Relaxed structures: TaIrCo2

In TaIrCo2, every Ta atom was replaced by Nb or Mo. Each began in the structure of TaIrCo2, and the atoms and the lattice relaxed within its symmetry.

NbIrCo2 (P4/mmm), relaxed in PBE (Quantum ESPRESSO):
{"group": "P4/mmm", "cell": {"a": 3.755, "c": 3.713}, "sites": [["Co", "2e", 0, 0.5, 0.5], ["Ir", "1c", 0.5, 0.5, 0], ["Nb", "1a", 0, 0, 0]]}

MoIrCo2 (P4/mmm), spin-polarized, relaxed in PBE (Quantum ESPRESSO):
{"group": "P4/mmm", "cell": {"a": 3.725, "c": 3.656}, "sites": [["Co", "2e", 0, 0.5, 0.5], ["Ir", "1c", 0.5, 0.5, 0], ["Mo", "1a", 0, 0, 0]]}

MoIrCo2 (P4/mmm), held on the lattice of TaIrCo2, spin-polarized, relaxed in PBEsol (VASP):
{"group": "P4/mmm", "cell": {"a": 3.721, "c": 3.666}, "sites": [["Co", "2e", 0, 0.5, 0.5], ["Ir", "1c", 0.5, 0.5, 0], ["Mo", "1a", 0, 0, 0]]}

MoIrCo2 (P4/mmm), held on the lattice of TaIrCo2, spin-polarized, relaxed in PBE (Quantum ESPRESSO):
{"group": "P4/mmm", "cell": {"a": 3.758, "c": 3.714}, "sites": [["Co", "2e", 0, 0.5, 0.5], ["Ir", "1c", 0.5, 0.5, 0], ["Mo", "1a", 0, 0, 0]]}
